Computed properties of Mg3In3Ge2 (Pm)

This crystal was modelled from Mg3In3Si2 (Pm; itself made from Mg3Ge by substitution) by replacing Si by Ge.

How was it computed?
We optimised the atoms and lattice with plane-wave PBE in GPAW, keeping the symmetry. For comparison we relaxed it with the machine-learned potential PET-MAD-S 1.6.

Computing times, on virtual CPUs of a shared server
Method | k-points | One run
PBE (GPAW) | 7×9×6 | 2.4 min on 6 CPUs
r2SCAN+D3(BJ) (VASP) | 7×9×6 | not given
PET-MAD-S 1.6 | n/a | under 1 s on 1 CPU
One run is the wall time to compute the 8-atom cell from scratch, at fixed geometry with those k-points, plus any analysis of its bands, orbitals and charges, which differs between methods.

The cell's proportions changed by 74% as it relaxed. The density of states is a broadened average over interpolated bands, and can be 20% or more from the value at the Fermi level itself. The k-mesh alone can make changes of about 3% in the density of states, so its trend here is hardly resolved.

Where are the atoms?
The crystal is monoclinic (Pm). Its primitive cell in JSON:
{"lattice_angstrom": [[0.0, -4.0514, 6.0387], [-4.2086, 0.0, 0.0], [0.0, -4.1157, -4.58]], "species": ["Mg", "Mg", "Mg", "Ge", "Ge", "In", "In", "In"], "fractional": [[0.8836, 0.5, 0.5977], [0.5794, 0.0, 0.7563], [0.1275, 0.0, 0.404], [0.3076, 0.5, 0.692], [0.704, 0.0, 0.315], [0.4111, 0.5, 0.2423], [0.8435, 0.5, 0.0689], [0.1434, 0.0, 0.9239]]}

What does the calculation predict?
Formation energy (eV/atom): PBE gives −0.045, PET-MAD-S 1.6 gives −0.053
Volume per atom (Å³): PBE gives 22.84, PET-MAD-S 1.6 gives 22.21
Bulk modulus (GPa): PET-MAD-S 1.6 gives 43
Density of states within 0.4 eV of E_F (states/eV per atom): PBE gives 0.38

It has no band gap in PBE.

What is known of its stability?
At 0 K, PET-MAD-S 1.6 finds no imaginary vibration in a supercell of 32 atoms.